Trigonal Sr6Cr5PtO18 from first principles

The starting structure is that of Ba6Ti5PtO18 (P3m1), with Ti replaced by Cr, and Ba replaced by Sr.

VASP relaxed the atoms and the lattice in PBE+U, with PBE PAW potentials (O, Cr_pv, Sr_sv, Pt), a 520 eV cutoff, Gaussian smearing of 0.05 eV, U = 3.7 eV on Cr d and 5×5×2 k-points along the computed cell's own vectors. r2SCAN was run once at that geometry, with no U, from the same starting spins. Its potential for Cr has the 3p shell in the core. The spins are collinear and spin–orbit coupling is left out, so no moment has an orbital part. An atom's moment is the part within a sphere round it, so the atoms' moments needn't add up to the cell's. In a test, such moments on V to Ni lay typically 0.2 to 0.4 μB from measured ordered moments. In a test, a search of spin orders like the one below ended with antiparallel spins for three in four known antiferromagnets, and with parallel ones for seven in eight ferromagnets.

Computing times, on virtual CPUs of a shared Intel Xeon server
Method | k-points | Work | Runs | Total CPU time
PBE+U (VASP) | 5×5×2 | 1 cell of 30 atoms, relaxed | 19 | 33 h
r2SCAN (VASP) | 5×5×2 | 1 cell of 30 atoms, fixed geometry | 1 | 8.1 h
A total includes any relaxation, mostly from another method's geometry, and further runs for band edges, spin states, other properties or references, whose cells and meshes can differ.

A machine-learned potential finds that the relaxed structure, once disturbed, distorts and gains about 16 meV per atom or more. In a metal, r2SCAN tends to overstate moments. The PBE+U formation energy is against the pure elements, each relaxed by the same method but with no U on Cr. It includes the fitted corrections of Wang et al. (2021) that the Materials Project uses: −0.687 eV for each O and −1.999 eV for each Cr. In a test on known compounds, such values lay typically 0.05 eV per atom from measured enthalpies, and over 0.18 in one case of ten. It doesn't show whether the crystal is stable against other compounds.

Net spin moment of the 30-atom cell: PBE+U gives 1.77 μB, r2SCAN gives 0.82 μB
Formation energy: PBE+U gives −2.466 eV/atom
Volume: PBE+U gives 12.45 Å³ per atom

In PBE+U the state given has antiparallel spins that don't cancel, and no gap or one of under 0.1 eV. Its spins started with sizes of 4 μB on Cr. The crystal was first relaxed from a start with parallel spins, and two other patterns of signs were then tried at that geometry. The lower lay 9 meV per atom of Cr below the first state, so it was relaxed in its turn and is the one given. The first had parallel spins, with a net moment of 10.00 μB for this cell. So small a difference leaves the true order open. The relaxation kept the symmetry of the atoms and their starting spins. Any distortions of under 0.02 Å were then averaged out. r2SCAN reached another spin state than PBE+U did.

The crystal is trigonal, P3m1 (No. 156), with a = 5.574 Å, c = 13.884 Å. These and the sites are of the conventional cell, and the computed one has 30 atoms.

Element | Site | Position | Spin moment in PBE+U (μB) | Spin moment in r2SCAN (μB)
O | 3d | 0.5021, 0.0043, 0.5848 | 0.04 | 0.03
O | 3d | 0.1700, 0.3400, 0.4183 | 0.05 | −0.02
O | 3d | 0.1646, 0.3293, 0.0822 | −0.04 | −0.06
O | 3d | 0.5022, 0.0044, 0.9175 | −0.04 | −0.06
O | 3d | 0.3609, 0.1804, 0.7508 | 0.00 | 0.00
O | 3d | 0.3135, 0.1567, 0.2475 | −0.04 | −0.06
Cr | 1b | 1/3, 2/3, 0.5067 | 2.78 | 2.44
Cr | 1b | 1/3, 2/3, 0.9979 | −2.82 | −2.65
Cr | 1c | 2/3, 1/3, 0.6568 | −1.91 | −1.78
Cr | 1c | 2/3, 1/3, 0.8455 | 1.92 | 1.83
Cr | 1a | 0, 0, 0.1475 | 1.88 | 1.72
Sr | 1a | 0, 0, 0.6018 | 0.00 | 0.00
Sr | 1c | 2/3, 1/3, 0.4157 | 0.00 | 0.00
Sr | 1c | 2/3, 1/3, 0.0823 | 0.00 | 0.00
Sr | 1a | 0, 0, 0.8995 | 0.00 | 0.00
Sr | 1b | 1/3, 2/3, 0.7525 | 0.00 | 0.00
Sr | 1b | 1/3, 2/3, 0.2501 | 0.00 | 0.00
Pt | 1a | 0, 0, 0.3405 | 0.04 | −0.17